Relaxed structures: Zr2NbO6

Biaxial strain was applied to Zr2NbO6 in the (0001) plane. Positive strain is tensile. Indices refer to the conventional cell of the ordered crystal (P-3m1). On the cubic axes of the simpler crystal in which Nb and Zr aren't told apart, (0001) is of the type {111}. The atoms and the rest of the lattice relaxed, so that the only stress is the imposed one.

Zr2NbO6 (P-3m1), +1% biaxial strain in the (0001) plane, relaxed in PBE (GPAW):
{"group": "P-3m1", "cell": {"a": 3.618, "c": 8.66}, "sites": [["Nb", "1a", 0, 0, 0], ["O", "2c", 0, 0, 0.2464], ["O", "2d", "1/3", "2/3", 0.075], ["O", "2d", "1/3", "2/3", 0.585], ["Zr", "2d", "1/3", "2/3", 0.3306]]}

Zr2NbO6 (P-3m1), +2% biaxial strain in the (0001) plane, relaxed in PBE (GPAW):
{"group": "P-3m1", "cell": {"a": 3.654, "c": 8.55}, "sites": [["Nb", "1a", 0, 0, 0], ["O", "2c", 0, 0, 0.2477], ["O", "2d", "1/3", "2/3", 0.0732], ["O", "2d", "1/3", "2/3", 0.586], ["Zr", "2d", "1/3", "2/3", 0.3305]]}

Zr2NbO6 (P-3m1), +3% biaxial strain in the (0001) plane, relaxed in PBE (GPAW):
{"group": "P-3m1", "cell": {"a": 3.689, "c": 8.445}, "sites": [["Nb", "1a", 0, 0, 0], ["O", "2c", 0, 0, 0.2491], ["O", "2d", "1/3", "2/3", 0.0715], ["O", "2d", "1/3", "2/3", 0.5871], ["Zr", "2d", "1/3", "2/3", 0.3305]]}

Zr2NbO6 (P-3m1), +3% biaxial strain in the (0001) plane, other dimensions held, relaxed in PBE (GPAW):
{"group": "P-3m1", "cell": {"a": 3.689, "c": 8.775}, "sites": [["Nb", "1a", 0, 0, 0], ["O", "2c", 0, 0, 0.2462], ["O", "2d", "1/3", "2/3", 0.075], ["O", "2d", "1/3", "2/3", 0.5853], ["Zr", "2d", "1/3", "2/3", 0.3304]]}
